Relaxed structures: PtWSe4

In PtWSe4, every Se atom was replaced by S or Te. Each began in the structure of PtWSe4, and the atoms and the lattice relaxed within its symmetry.

PtWSe4 (R-3m), unstable to distortion according to a learned potential, relaxed in r2SCAN+rVV10 (VASP):
{"group": "R-3m", "cell": {"a": 3.538, "c": 36.696}, "sites": [["Pt", "3b", 0, 0, 0.5], ["Se", "6c", 0, 0, 0.1281], ["Se", "6c", 0, 0, 0.376], ["W", "3a", 0, 0, 0]]}

PtWSe4 (R-3m), unstable to distortion according to a learned potential, relaxed in rev-vdW-DF2 (VASP):
{"group": "R-3m", "cell": {"a": 3.535, "c": 36.475}, "sites": [["Pt", "3b", 0, 0, 0.5], ["Se", "6c", 0, 0, 0.1271], ["Se", "6c", 0, 0, 0.377], ["W", "3a", 0, 0, 0]]}

PtWS4 (R-3m), unstable to distortion according to a learned potential, relaxed in r2SCAN+rVV10 (VASP):
{"group": "R-3m", "cell": {"a": 3.393, "c": 34.856}, "sites": [["Pt", "3b", 0, 0, 0.5], ["S", "6c", 0, 0, 0.1287], ["S", "6c", 0, 0, 0.3752], ["W", "3a", 0, 0, 0]]}

PtWS4 (R-3m), unstable to distortion according to a learned potential, relaxed in rev-vdW-DF2 (VASP):
{"group": "R-3m", "cell": {"a": 3.392, "c": 34.661}, "sites": [["Pt", "3b", 0, 0, 0.5], ["S", "6c", 0, 0, 0.128], ["S", "6c", 0, 0, 0.3759], ["W", "3a", 0, 0, 0]]}

PtWTe4 (R-3m), unstable to distortion according to a learned potential, relaxed in rev-vdW-DF2 (VASP):
{"group": "R-3m", "cell": {"a": 3.756, "c": 38.938}, "sites": [["Pt", "3b", 0, 0, 0.5], ["Te", "6c", 0, 0, 0.1264], ["Te", "6c", 0, 0, 0.3779], ["W", "3a", 0, 0, 0]]}

PtWS4 (R-3m), held on the lattice of PtWSe4, relaxed in r2SCAN+rVV10 (VASP):
{"group": "R-3m", "cell": {"a": 3.538, "c": 36.69}, "sites": [["Pt", "3b", 0, 0, 0.5], ["S", "6c", 0, 0, 0.1327], ["S", "6c", 0, 0, 0.3714], ["W", "3a", 0, 0, 0]]}

PtWS4 (R-3m), held on the lattice of PtWSe4, relaxed in rev-vdW-DF2 (VASP):
{"group": "R-3m", "cell": {"a": 3.534, "c": 36.474}, "sites": [["Pt", "3b", 0, 0, 0.5], ["S", "6c", 0, 0, 0.1321], ["S", "6c", 0, 0, 0.372], ["W", "3a", 0, 0, 0]]}
